Relaxed structures: C20H20F6O4PS12

Hydrostatic pressure was applied to C20H20F6O4PS12. The atoms and the lattice relaxed at each pressure.

C20H20F6O4PS12 (P-1), relaxed in BEEF-vdW (VASP):
{"group": "P-1", "cell": {"a": 6.1, "b": 9.569, "c": 15.915, "alpha": 101.32, "beta": 98.9, "gamma": 108.22}, "sites": [["C", "2i", 0.2998, 0.6242, 0.5923], ["C", "2i", 0.3073, 0.451, 0.6778], ["C", "2i", 0.3174, 0.9822, 0.755], ["C", "2i", 0.3846, 0.5413, 0.856], ["C", "2i", 0.3924, 0.3643, 0.1409], ["C", "2i", 0.413, 0.9614, 0.2298], ["C", "2i", 0.4286, 0.5177, 0.3203], ["C", "2i", 0.4366, 0.3316, 0.4011], ["C", "2i", 0.484, 0.1668, 0.9146], ["C", "2i", 0.4947, 0.2527, 0.9962], ["F", "2i", 0.0225, 0.8423, 0.5199], ["F", "2i", 0.0934, 0.9649, 0.4091], ["F", "2i", 0.2754, 0.0953, 0.556], ["H", "2i", 0.2009, 0.5291, 0.5343], ["H", "2i", 0.2064, 0.354, 0.6207], ["H", "2i", 0.2371, 0.862, 0.7197], ["H", "2i", 0.2407, 0.0489, 0.7199], ["H", "2i", 0.2408, 0.7193, 0.5884], ["H", "2i", 0.3353, 0.2328, 0.3454], ["H", "2i", 0.3398, 0.0429, 0.2091], ["H", "2i", 0.3557, 0.9361, 0.2886], ["H", "2i", 0.391, 0.3067, 0.4612], ["H", "2i", 0.3928, 0.6237, 0.3276], ["O", "2i", 0.2438, 0.5798, 0.6712], ["O", "2i", 0.3621, 0.4589, 0.3907], ["P", "1b", 0, 0, 0.5], ["S", "2i", 0.2147, 0.382, 0.7693], ["S", "2i", 0.2173, 0.3852, 0.2151], ["S", "2i", 0.2458, 0.9979, 0.8625], ["S", "2i", 0.2567, 0.5905, 0.9429], ["S", "2i", 0.2636, 0.2052, 0.0501], ["S", "2i", 0.2931, 0.7838, 0.1424]]}

C20H20F6O4PS12 (P-1), relaxed in r2SCAN+rVV10 (our DFT code):
{"group": "P-1", "cell": {"a": 5.661, "b": 8.868, "c": 15.849, "alpha": 101.98, "beta": 97.43, "gamma": 106.71}, "sites": [["C", "2i", 0.2897, 0.6059, 0.593], ["C", "2i", 0.3214, 0.4291, 0.6794], ["C", "2i", 0.349, 0.9625, 0.7578], ["C", "2i", 0.3658, 0.9716, 0.2252], ["C", "2i", 0.3745, 0.3689, 0.142], ["C", "2i", 0.3949, 0.5269, 0.8567], ["C", "2i", 0.398, 0.533, 0.3211], ["C", "2i", 0.4312, 0.3418, 0.4031], ["C", "2i", 0.4961, 0.2543, 0.9966], ["C", "2i", 0.4975, 0.1628, 0.9161], ["F", "2i", 0.0275, 0.827, 0.509], ["F", "2i", 0.0696, 0.968, 0.403], ["F", "2i", 0.2946, 0.0895, 0.5444], ["H", "2i", 0.1916, 0.5009, 0.5369], ["H", "2i", 0.2136, 0.7038, 0.5878], ["H", "2i", 0.223, 0.3245, 0.6228], ["H", "2i", 0.261, 0.028, 0.7195], ["H", "2i", 0.2799, 0.8325, 0.7255], ["H", "2i", 0.2802, 0.0554, 0.2024], ["H", "2i", 0.2989, 0.9453, 0.2839], ["H", "2i", 0.3321, 0.2344, 0.3483], ["H", "2i", 0.3466, 0.6437, 0.327], ["H", "2i", 0.3861, 0.3146, 0.464], ["O", "2i", 0.2394, 0.5623, 0.6731], ["O", "2i", 0.3358, 0.4723, 0.3925], ["P", "1b", 0, 0, 0.5], ["S", "2i", 0.1846, 0.3852, 0.2185], ["S", "2i", 0.2276, 0.3552, 0.7714], ["S", "2i", 0.2467, 0.2017, 0.0503], ["S", "2i", 0.2523, 0.5748, 0.945], ["S", "2i", 0.2557, 0.9819, 0.8638], ["S", "2i", 0.2606, 0.7809, 0.1399]]}

C20H20F6O4PS12 (P-1), relaxed in vdW-DF2 (SIESTA):
{"group": "P-1", "cell": {"a": 5.863, "b": 9.105, "c": 16.019, "alpha": 100.95, "beta": 97.91, "gamma": 106.58}, "sites": [["C", "2i", 0.2852, 0.6157, 0.5907], ["C", "2i", 0.3168, 0.432, 0.6767], ["C", "2i", 0.3452, 0.9612, 0.7553], ["C", "2i", 0.3723, 0.972, 0.2296], ["C", "2i", 0.3737, 0.3719, 0.1423], ["C", "2i", 0.3966, 0.5256, 0.8568], ["C", "2i", 0.4053, 0.531, 0.3253], ["C", "2i", 0.4383, 0.3325, 0.4058], ["C", "2i", 0.4962, 0.2536, 0.9961], ["C", "2i", 0.497, 0.1615, 0.9151], ["F", "2i", 0.0116, 0.8202, 0.5067], ["F", "2i", 0.0627, 0.969, 0.3996], ["F", "2i", 0.2987, 0.0785, 0.5437], ["H", "2i", 0.1878, 0.514, 0.5333], ["H", "2i", 0.2112, 0.7153, 0.5872], ["H", "2i", 0.2151, 0.3304, 0.6194], ["H", "2i", 0.2541, 0.0249, 0.7153], ["H", "2i", 0.2788, 0.8314, 0.7247], ["H", "2i", 0.2841, 0.0564, 0.2077], ["H", "2i", 0.3124, 0.9431, 0.2899], ["H", "2i", 0.3369, 0.2287, 0.3498], ["H", "2i", 0.3565, 0.6428, 0.3336], ["H", "2i", 0.3965, 0.3032, 0.4678], ["O", "2i", 0.235, 0.5672, 0.6719], ["O", "2i", 0.3441, 0.4659, 0.3972], ["P", "1b", 0, 0, 0.5], ["S", "2i", 0.1851, 0.3917, 0.2199], ["S", "2i", 0.2296, 0.3545, 0.7706], ["S", "2i", 0.2466, 0.2029, 0.0508], ["S", "2i", 0.2511, 0.5767, 0.9449], ["S", "2i", 0.2556, 0.9806, 0.8635], ["S", "2i", 0.2622, 0.7833, 0.1425]]}

C20H20F6O4PS12 (P-1), at 3 GPa, relaxed in r2SCAN+D3(BJ) (our DFT code):
{"group": "P-1", "cell": {"a": 5.276, "b": 8.279, "c": 15.731, "alpha": 102.27, "beta": 96.6, "gamma": 103.81}, "sites": [["C", "2i", 0.2842, 0.602, 0.5927], ["C", "2i", 0.3353, 0.9726, 0.2296], ["C", "2i", 0.3386, 0.4151, 0.6798], ["C", "2i", 0.361, 0.3689, 0.144], ["C", "2i", 0.366, 0.5443, 0.3223], ["C", "2i", 0.3677, 0.9523, 0.7572], ["C", "2i", 0.4032, 0.5209, 0.8564], ["C", "2i", 0.4231, 0.346, 0.4063], ["C", "2i", 0.4887, 0.8434, 0.0833], ["C", "2i", 0.4997, 0.2514, 0.9976], ["F", "2i", 0.047, 0.8119, 0.4905], ["F", "2i", 0.0475, 0.9921, 0.3993], ["F", "2i", 0.3125, 0.0858, 0.5359], ["H", "2i", 0.1823, 0.4941, 0.5371], ["H", "2i", 0.1979, 0.7075, 0.5899], ["H", "2i", 0.2292, 0.0636, 0.2144], ["H", "2i", 0.2446, 0.3057, 0.6239], ["H", "2i", 0.2591, 0.0152, 0.718], ["H", "2i", 0.2773, 0.9346, 0.2882], ["H", "2i", 0.2971, 0.6593, 0.327], ["H", "2i", 0.3148, 0.8155, 0.7273], ["H", "2i", 0.324, 0.2333, 0.3526], ["H", "2i", 0.3804, 0.3183, 0.4682], ["O", "2i", 0.2379, 0.5548, 0.6734], ["O", "2i", 0.3104, 0.484, 0.396], ["P", "1b", 0, 0, 0.5], ["S", "2i", 0.1573, 0.3845, 0.222], ["S", "2i", 0.2304, 0.7831, 0.1382], ["S", "2i", 0.2347, 0.1971, 0.0513], ["S", "2i", 0.2426, 0.3398, 0.7725], ["S", "2i", 0.247, 0.5701, 0.9458], ["S", "2i", 0.2663, 0.971, 0.8637]]}

C20H20F6O4PS12 (P-1), at 3 GPa, relaxed in rVV10 (our DFT code):
{"group": "P-1", "cell": {"a": 5.294, "b": 8.3, "c": 15.838, "alpha": 102.17, "beta": 96.47, "gamma": 103.44}, "sites": [["C", "2i", 0.2803, 0.604, 0.5919], ["C", "2i", 0.3322, 0.9701, 0.2314], ["C", "2i", 0.3411, 0.4154, 0.6796], ["C", "2i", 0.3588, 0.3679, 0.144], ["C", "2i", 0.3637, 0.5429, 0.3233], ["C", "2i", 0.3715, 0.9537, 0.7564], ["C", "2i", 0.4064, 0.522, 0.8566], ["C", "2i", 0.4272, 0.3428, 0.4076], ["C", "2i", 0.4867, 0.8438, 0.0834], ["C", "2i", 0.4999, 0.7497, 0.0026], ["F", "2i", 0.0433, 0.9985, 0.3982], ["F", "2i", 0.0515, 0.8091, 0.4866], ["F", "2i", 0.3164, 0.0864, 0.5351], ["H", "2i", 0.1795, 0.4963, 0.5364], ["H", "2i", 0.1912, 0.7094, 0.5897], ["H", "2i", 0.2227, 0.0617, 0.2184], ["H", "2i", 0.2474, 0.3054, 0.6242], ["H", "2i", 0.2602, 0.0163, 0.7174], ["H", "2i", 0.277, 0.928, 0.2894], ["H", "2i", 0.2916, 0.6576, 0.3286], ["H", "2i", 0.3204, 0.8166, 0.7266], ["H", "2i", 0.3287, 0.2296, 0.3544], ["H", "2i", 0.3858, 0.3158, 0.4698], ["O", "2i", 0.2353, 0.5553, 0.673], ["O", "2i", 0.3093, 0.481, 0.3971], ["P", "1b", 0, 0, 0.5], ["S", "2i", 0.1534, 0.3835, 0.2223], ["S", "2i", 0.2257, 0.7829, 0.1379], ["S", "2i", 0.233, 0.1957, 0.0511], ["S", "2i", 0.2467, 0.571, 0.9458], ["S", "2i", 0.2472, 0.34, 0.773], ["S", "2i", 0.2682, 0.9706, 0.8632]]}

C20H20F6O4PS12 (P-1), at 3 GPa, relaxed in HSE06+D3(BJ) (our DFT code):
{"group": "P-1", "cell": {"a": 5.271, "b": 8.254, "c": 15.677, "alpha": 101.87, "beta": 96.86, "gamma": 103.87}, "sites": [["C", "2i", 0.2863, 0.6027, 0.594], ["C", "2i", 0.3356, 0.973, 0.2282], ["C", "2i", 0.3386, 0.4167, 0.6817], ["C", "2i", 0.3608, 0.3693, 0.1426], ["C", "2i", 0.3664, 0.5432, 0.3198], ["C", "2i", 0.3677, 0.9533, 0.7582], ["C", "2i", 0.4032, 0.5217, 0.8578], ["C", "2i", 0.4213, 0.347, 0.405], ["C", "2i", 0.489, 0.8441, 0.083], ["C", "2i", 0.499, 0.2511, 0.9973], ["F", "2i", 0.0469, 0.8124, 0.4909], ["F", "2i", 0.0475, 0.9928, 0.3995], ["F", "2i", 0.3115, 0.0859, 0.5362], ["H", "2i", 0.1832, 0.4956, 0.5381], ["H", "2i", 0.2025, 0.7092, 0.5905], ["H", "2i", 0.2311, 0.0647, 0.2125], ["H", "2i", 0.245, 0.3069, 0.6259], ["H", "2i", 0.2607, 0.0178, 0.719], ["H", "2i", 0.2761, 0.9355, 0.287], ["H", "2i", 0.2992, 0.6588, 0.3237], ["H", "2i", 0.3127, 0.8167, 0.7276], ["H", "2i", 0.3216, 0.2333, 0.352], ["H", "2i", 0.3797, 0.3197, 0.4673], ["O", "2i", 0.2392, 0.5556, 0.6742], ["O", "2i", 0.3107, 0.4839, 0.3936], ["P", "1b", 0, 0, 0.5], ["S", "2i", 0.1581, 0.384, 0.2205], ["S", "2i", 0.2308, 0.7842, 0.1377], ["S", "2i", 0.233, 0.1983, 0.0503], ["S", "2i", 0.2408, 0.3414, 0.7742], ["S", "2i", 0.2477, 0.5707, 0.9467], ["S", "2i", 0.2665, 0.9705, 0.8641]]}

C20H20F6O4PS12 (P-1), at 6 GPa, relaxed in r2SCAN+D3(BJ) (our DFT code):
{"group": "P-1", "cell": {"a": 5.105, "b": 7.937, "c": 15.589, "alpha": 102.1, "beta": 96.36, "gamma": 102.15}, "sites": [["C", "2i", 0.2766, 0.6005, 0.5916], ["C", "2i", 0.3199, 0.9675, 0.2337], ["C", "2i", 0.3479, 0.4051, 0.6794], ["C", "2i", 0.3508, 0.551, 0.3238], ["C", "2i", 0.3553, 0.3684, 0.1456], ["C", "2i", 0.3818, 0.9434, 0.7564], ["C", "2i", 0.4081, 0.5174, 0.856], ["C", "2i", 0.425, 0.3467, 0.4088], ["C", "2i", 0.4821, 0.8465, 0.0834], ["C", "2i", 0.4991, 0.7502, 0.002], ["F", "2i", 0.0347, 0.0095, 0.399], ["F", "2i", 0.0586, 0.8048, 0.4801], ["F", "2i", 0.3202, 0.0849, 0.5326], ["H", "2i", 0.1739, 0.4917, 0.5356], ["H", "2i", 0.1838, 0.711, 0.5913], ["H", "2i", 0.1939, 0.0602, 0.2267], ["H", "2i", 0.2553, 0.9966, 0.7138], ["H", "2i", 0.2581, 0.292, 0.624], ["H", "2i", 0.2702, 0.6685, 0.3284], ["H", "2i", 0.2792, 0.9161, 0.2915], ["H", "2i", 0.3263, 0.2314, 0.3552], ["H", "2i", 0.3489, 0.8016, 0.7306], ["H", "2i", 0.3847, 0.3174, 0.4714], ["O", "2i", 0.2337, 0.5479, 0.6723], ["O", "2i", 0.3023, 0.4899, 0.3991], ["P", "1b", 0, 0, 0.5], ["S", "2i", 0.146, 0.384, 0.2246], ["S", "2i", 0.2126, 0.7848, 0.1365], ["S", "2i", 0.2289, 0.1942, 0.0519], ["S", "2i", 0.245, 0.5674, 0.9463], ["S", "2i", 0.2537, 0.3293, 0.7733], ["S", "2i", 0.2716, 0.9658, 0.8628]]}

C20H20F6O4PS12 (P-1), at 6 GPa, relaxed in rVV10 (our DFT code):
{"group": "P-1", "cell": {"a": 5.139, "b": 7.965, "c": 15.688, "alpha": 101.96, "beta": 96.3, "gamma": 101.91}, "sites": [["C", "2i", 0.2738, 0.6027, 0.591], ["C", "2i", 0.318, 0.9666, 0.2347], ["C", "2i", 0.3492, 0.4055, 0.6793], ["C", "2i", 0.3503, 0.5501, 0.3243], ["C", "2i", 0.3541, 0.3677, 0.1452], ["C", "2i", 0.3846, 0.945, 0.7555], ["C", "2i", 0.4099, 0.5188, 0.8564], ["C", "2i", 0.4284, 0.344, 0.4097], ["C", "2i", 0.4808, 0.8473, 0.0835], ["C", "2i", 0.4986, 0.7514, 0.0023], ["F", "2i", 0.032, 0.0144, 0.3982], ["F", "2i", 0.062, 0.8029, 0.4774], ["F", "2i", 0.3229, 0.0859, 0.5324], ["H", "2i", 0.1716, 0.4943, 0.535], ["H", "2i", 0.1798, 0.7134, 0.591], ["H", "2i", 0.192, 0.06, 0.228], ["H", "2i", 0.2581, 0.9986, 0.7129], ["H", "2i", 0.2598, 0.2917, 0.6244], ["H", "2i", 0.2682, 0.6676, 0.3293], ["H", "2i", 0.2767, 0.9134, 0.2921], ["H", "2i", 0.3299, 0.2283, 0.3566], ["H", "2i", 0.3516, 0.803, 0.7298], ["H", "2i", 0.3889, 0.3153, 0.4725], ["O", "2i", 0.2321, 0.5489, 0.6722], ["O", "2i", 0.3022, 0.4875, 0.3998], ["P", "1b", 0, 0, 0.5], ["S", "2i", 0.1437, 0.3837, 0.2245], ["S", "2i", 0.2102, 0.7846, 0.1366], ["S", "2i", 0.2273, 0.1935, 0.0514], ["S", "2i", 0.2447, 0.5687, 0.9464], ["S", "2i", 0.2566, 0.3298, 0.7739], ["S", "2i", 0.2722, 0.9656, 0.8621]]}

C20H20F6O4PS12 (P-1), at 6 GPa, relaxed in BEEF-vdW (VASP):
{"group": "P-1", "cell": {"a": 5.21, "b": 8.11, "c": 15.759, "alpha": 101.84, "beta": 96.59, "gamma": 102.1}, "sites": [["C", "2i", 0.2782, 0.6045, 0.5944], ["C", "2i", 0.3239, 0.9659, 0.2304], ["C", "2i", 0.346, 0.4107, 0.6823], ["C", "2i", 0.357, 0.3705, 0.144], ["C", "2i", 0.3571, 0.5484, 0.3211], ["C", "2i", 0.3813, 0.9498, 0.7597], ["C", "2i", 0.4089, 0.5191, 0.8576], ["C", "2i", 0.428, 0.346, 0.4067], ["C", "2i", 0.4839, 0.844, 0.0822], ["C", "2i", 0.4996, 0.252, 0.9981], ["F", "2i", 0.0361, 0.0141, 0.3995], ["F", "2i", 0.0638, 0.8079, 0.479], ["F", "2i", 0.3172, 0.087, 0.5342], ["H", "2i", 0.1754, 0.498, 0.5394], ["H", "2i", 0.1896, 0.7136, 0.5939], ["H", "2i", 0.2028, 0.0574, 0.2223], ["H", "2i", 0.2546, 0.3007, 0.6276], ["H", "2i", 0.2598, 0.005, 0.7183], ["H", "2i", 0.2808, 0.6644, 0.3261], ["H", "2i", 0.283, 0.9169, 0.288], ["H", "2i", 0.3288, 0.233, 0.3544], ["H", "2i", 0.3451, 0.8113, 0.7332], ["H", "2i", 0.3896, 0.3195, 0.469], ["O", "2i", 0.237, 0.5539, 0.6755], ["O", "2i", 0.3084, 0.4882, 0.3964], ["P", "1b", 0, 0, 0.5], ["S", "2i", 0.1518, 0.3863, 0.2223], ["S", "2i", 0.2186, 0.7849, 0.1348], ["S", "2i", 0.2333, 0.1985, 0.052], ["S", "2i", 0.2484, 0.5707, 0.9463], ["S", "2i", 0.254, 0.336, 0.7757], ["S", "2i", 0.276, 0.9703, 0.8656]]}

C20H20F6O4PS12 (P-1), at 6 GPa, relaxed in r2SCAN+rVV10 (our DFT code):
{"group": "P-1", "cell": {"a": 5.094, "b": 7.919, "c": 15.589, "alpha": 102.1, "beta": 96.33, "gamma": 101.97}, "sites": [["C", "2i", 0.276, 0.6009, 0.5917], ["C", "2i", 0.3187, 0.9667, 0.234], ["C", "2i", 0.349, 0.5514, 0.324], ["C", "2i", 0.3492, 0.4046, 0.6793], ["C", "2i", 0.3556, 0.3685, 0.1458], ["C", "2i", 0.3833, 0.9427, 0.7566], ["C", "2i", 0.4081, 0.5171, 0.856], ["C", "2i", 0.425, 0.3464, 0.409], ["C", "2i", 0.4814, 0.8464, 0.0832], ["C", "2i", 0.4989, 0.7499, 0.0018], ["F", "2i", 0.0329, 0.0112, 0.3991], ["F", "2i", 0.0605, 0.8046, 0.4791], ["F", "2i", 0.3204, 0.0852, 0.5321], ["H", "2i", 0.1732, 0.4918, 0.5357], ["H", "2i", 0.1821, 0.7117, 0.5915], ["H", "2i", 0.1907, 0.0593, 0.2276], ["H", "2i", 0.2548, 0.9947, 0.7136], ["H", "2i", 0.2598, 0.2911, 0.6239], ["H", "2i", 0.2671, 0.6691, 0.3286], ["H", "2i", 0.2803, 0.9143, 0.2918], ["H", "2i", 0.3265, 0.2308, 0.3553], ["H", "2i", 0.3524, 0.8005, 0.7313], ["H", "2i", 0.3848, 0.317, 0.4716], ["O", "2i", 0.234, 0.5476, 0.6724], ["O", "2i", 0.3014, 0.49, 0.3994], ["P", "1b", 0, 0, 0.5], ["S", "2i", 0.1449, 0.384, 0.2248], ["S", "2i", 0.2109, 0.7846, 0.1362], ["S", "2i", 0.2292, 0.194, 0.0522], ["S", "2i", 0.2446, 0.5675, 0.9462], ["S", "2i", 0.2554, 0.3282, 0.7732], ["S", "2i", 0.2725, 0.9658, 0.8631]]}

C20H20F6O4PS12 (P-1), at 6 GPa, relaxed in HSE06+D3(BJ) (our DFT code):
{"group": "P-1", "cell": {"a": 5.093, "b": 7.915, "c": 15.526, "alpha": 101.71, "beta": 96.64, "gamma": 102.42}, "sites": [["C", "2i", 0.2786, 0.6007, 0.5933], ["C", "2i", 0.3216, 0.9688, 0.2324], ["C", "2i", 0.3469, 0.4058, 0.6813], ["C", "2i", 0.3512, 0.5509, 0.3213], ["C", "2i", 0.3548, 0.3689, 0.144], ["C", "2i", 0.3792, 0.944, 0.7571], ["C", "2i", 0.4074, 0.5178, 0.8576], ["C", "2i", 0.4223, 0.3481, 0.4072], ["C", "2i", 0.4827, 0.8482, 0.083], ["C", "2i", 0.5, 0.249, 0.9977], ["F", "2i", 0.0377, 0.0071, 0.399], ["F", "2i", 0.057, 0.8054, 0.4823], ["F", "2i", 0.3197, 0.0855, 0.5336], ["H", "2i", 0.1738, 0.4927, 0.5368], ["H", "2i", 0.1885, 0.712, 0.592], ["H", "2i", 0.1983, 0.0623, 0.224], ["H", "2i", 0.2542, 0.9992, 0.7146], ["H", "2i", 0.2566, 0.2923, 0.626], ["H", "2i", 0.273, 0.669, 0.325], ["H", "2i", 0.2783, 0.9189, 0.2907], ["H", "2i", 0.3222, 0.232, 0.3539], ["H", "2i", 0.3427, 0.8022, 0.7305], ["H", "2i", 0.3826, 0.3184, 0.47], ["O", "2i", 0.2351, 0.5481, 0.6735], ["O", "2i", 0.3026, 0.4905, 0.3968], ["P", "1b", 0, 0, 0.5], ["S", "2i", 0.1456, 0.3843, 0.2229], ["S", "2i", 0.214, 0.7854, 0.1364], ["S", "2i", 0.226, 0.195, 0.0508], ["S", "2i", 0.2451, 0.568, 0.9472], ["S", "2i", 0.2507, 0.3297, 0.7752], ["S", "2i", 0.2704, 0.964, 0.8632]]}

C20H20F6O4PS12 (P-1), at 6 GPa, relaxed in vdW-DF2 (SIESTA):
{"group": "P-1", "cell": {"a": 5.249, "b": 8.104, "c": 15.915, "alpha": 101.82, "beta": 96.42, "gamma": 100.74}, "sites": [["C", "2i", 0.2637, 0.6066, 0.5891], ["C", "2i", 0.3136, 0.9582, 0.238], ["C", "2i", 0.3479, 0.5422, 0.3273], ["C", "2i", 0.3531, 0.3666, 0.1468], ["C", "2i", 0.3532, 0.4116, 0.6768], ["C", "2i", 0.3953, 0.9461, 0.7544], ["C", "2i", 0.4147, 0.5193, 0.8547], ["C", "2i", 0.4418, 0.3363, 0.4129], ["C", "2i", 0.4782, 0.8445, 0.0843], ["C", "2i", 0.4983, 0.7493, 0.0024], ["F", "2i", 0.0305, 0.0312, 0.4004], ["F", "2i", 0.0707, 0.8051, 0.4698], ["F", "2i", 0.3199, 0.084, 0.534], ["H", "2i", 0.1618, 0.7151, 0.5888], ["H", "2i", 0.1679, 0.4959, 0.5341], ["H", "2i", 0.1794, 0.05, 0.2376], ["H", "2i", 0.2621, 0.6599, 0.3344], ["H", "2i", 0.2627, 0.9926, 0.7091], ["H", "2i", 0.2672, 0.3005, 0.6209], ["H", "2i", 0.2885, 0.8959, 0.2941], ["H", "2i", 0.3489, 0.22, 0.3604], ["H", "2i", 0.3753, 0.8047, 0.7316], ["H", "2i", 0.4082, 0.309, 0.4768], ["O", "2i", 0.2305, 0.5549, 0.6715], ["O", "2i", 0.3042, 0.4768, 0.4026], ["P", "1b", 0, 0, 0.5], ["S", "2i", 0.1434, 0.3799, 0.227], ["S", "2i", 0.2026, 0.7872, 0.1357], ["S", "2i", 0.2306, 0.194, 0.0522], ["S", "2i", 0.2465, 0.5697, 0.9449], ["S", "2i", 0.2672, 0.3314, 0.7712], ["S", "2i", 0.2786, 0.9704, 0.8609]]}
